Hexagonal Hf3Zr3Ge2Si from first principles

This crystal was modelled from Hf3Ti3Ge2Si (P-62m) by replacing Ti by Zr.

Method
We optimised the atoms and lattice with plane-wave r2SCAN in VASP, keeping the symmetry. We then ran the hybrid HSE06 (VASP) on the result. For comparison we relaxed it with PBEsol (VASP) and the machine-learned potential PET-OMat-S.

Computing times, on virtual CPUs of a shared Intel Xeon server
Method | k-points | One run
r2SCAN (VASP) | 6×6×10 | not given
r2SCAN (GPAW) | 6×6×10 | 3.3 min on 8 CPUs
PBEsol (VASP) | 6×6×10 | not given
r2SCAN+rVV10 (VASP) | 6×6×10 | not given
HSE06 (VASP) | 6×6×10 | not given
PET-OMat-S | n/a | under 1 s on 1 CPU
One run is the wall time to compute the 9-atom cell from scratch, at fixed geometry with those k-points, plus any analysis of its bands, orbitals and charges, which differs between methods. HSE06 (VASP) takes its exact exchange from every second k-point along each axis.

HSE06 tends to make a metal's bands too wide and its moments too large, so a GGA is often nearer to measurement. The density of states is a broadened average over interpolated bands, and can be 20% or more from the value at the Fermi level itself.

Properties
Property | r2SCAN | HSE06 | PBEsol | PET-OMat-S
Formation energy (eV/atom) | −0.704 | n/a | −0.707 | −0.634
Volume per atom (Å³) | 19.68 | n/a | 19.23 | 19.81
Bulk modulus (GPa) | n/a | n/a | n/a | 125
Density of states at E_F (states/eV per atom) | 0.44 | 0.30 | 0.58 | n/a

It has no band gap in r2SCAN, and the states at the Fermi level are mainly Hf d and Zr d. It has none in HSE06 either.

Stability
At 0 K, PET-OMat-S finds no imaginary vibration in a supercell of 18 atoms.

Structure
{"space_group": "P-62m (No. 189)", "abc_angstrom": [7.374, 7.374, 3.76], "angles": [90, 90, 120], "sites": [["Si", "1a", 0, 0, 0], ["Zr", "3g", 0, 0.7456, 0.5], ["Ge", "2d", 0.3333, 0.6667, 0.5], ["Hf", "3f", 0, 0.4015, 0]]}